Relaxed structures: CoSi2

In strained CoSi2, one Si atom in 16 was replaced by Al or Ni. All runs used one cell of 24 atoms, in which the atoms and the lattice normal to the strained plane relaxed.

CoSi2 (I4/mmm), under -0.8% of biaxial strain in the (001) plane, relaxed in PBEsol (VASP):
{"group": "I4/mmm", "cell": {"a": 3.727, "c": 5.367}, "sites": [["Co", "2a", 0, 0, 0], ["Si", "4d", 0, 0.5, 0.25]]}

Al substituting for Si in CoSi2 (I4/mmm), under -0.8% of biaxial strain in the (001) plane, 1 in 16, relaxed in PBEsol (VASP):
{"group": "I-4m2", "cell": {"a": 7.453, "c": 10.818}, "sites": [["Al", "2c", 0, 0.5, 0.25], ["Co", "8i", 0, 0.2438, 0.377], ["Co", "8i", 0, 0.2507, 0.8757], ["Si", "2a", 0, 0, 0], ["Si", "2b", 0, 0, 0.5], ["Si", "2d", 0, 0.5, 0.75], ["Si", "4e", 0, 0, 0.2482], ["Si", "4f", 0, 0.5, 0.0013], ["Si", "8g", 0.2498, 0.2498, 0], ["Si", "8h", 0.2494, 0.2506, 0.75]]}

Ni substituting for Si in CoSi2 (I4/mmm), under -0.8% of biaxial strain in the (001) plane, 1 in 16, relaxed in PBEsol (VASP):
{"group": "I-4m2", "cell": {"a": 7.453, "c": 10.719}, "sites": [["Co", "8i", 0, 0.2487, 0.8752], ["Co", "8i", 0, 0.2497, 0.3758], ["Ni", "2c", 0, 0.5, 0.25], ["Si", "2a", 0, 0, 0], ["Si", "2b", 0, 0, 0.5], ["Si", "2d", 0, 0.5, 0.75], ["Si", "4e", 0, 0, 0.2511], ["Si", "4f", 0, 0.5, 0.0002], ["Si", "8g", 0.2497, 0.2497, 0.5], ["Si", "8h", 0.2488, 0.2512, 0.25]]}
